Crystal record: W2NbCN2 (Pm)

This crystal was derived from Ta2NbCN2 (Pm; itself made from TaN by substitution) by replacing Ta by W.

Method
The geometry is from PBEsol (Quantum ESPRESSO, 50 Ry cutoff) under symmetry constraints. Values from the machine-learned potential MACE-MPA-0 follow a separate relaxation.

Computing times, on virtual CPUs of a shared server
Method | k-points | One run
PBEsol (Quantum ESPRESSO) | 9×13×9 | 3.3 min on 8 CPUs
LAK (VASP) | 9×13×9 | not given
MACE-MPA-0 | n/a | under 1 s on 1 CPU
One run is the wall time to compute the 6-atom cell from scratch, at fixed geometry with those k-points, plus any analysis of its bands, orbitals and charges, which differs between methods.

The density of states is a broadened average over interpolated bands, and can be 20% or more from the value at the Fermi level itself. The formation energy's elemental references include diamond-cubic C.

Structure
{"space_group": "Pm (No. 6)", "abc_angstrom": [5.062, 2.86, 5.207], "angles": [90, 118.97, 90], "sites": [["C", "1a", 0.6164, 0, 0.0072], ["N", "1a", 0.3867, 0, 0.3836], ["N", "1a", 0.9892, 0, 0.6107], ["Nb", "1b", 0.3348, 0.5, 0.6702], ["W", "1a", 0.0085, 0, 0.001], ["W", "1b", 0.6644, 0.5, 0.3273]]}

Properties
Property | Method and value
Formation energy (eV/atom) | PBEsol gives −0.515, MACE-MPA-0 gives −0.296
Volume per atom (Å³) | PBEsol gives 10.99, MACE-MPA-0 gives 11.16
Bulk modulus (GPa) | MACE-MPA-0 gives 294
Density of states at E_F (states/eV per atom) | PBEsol gives 0.34

It has no band gap in PBEsol, and the states at the Fermi level are mainly W d and Nb d.

Stability
At 0 K, MACE-MPA-0 finds it unstable, with imaginary vibration in a supercell of 48 atoms (down to 111i cm⁻¹).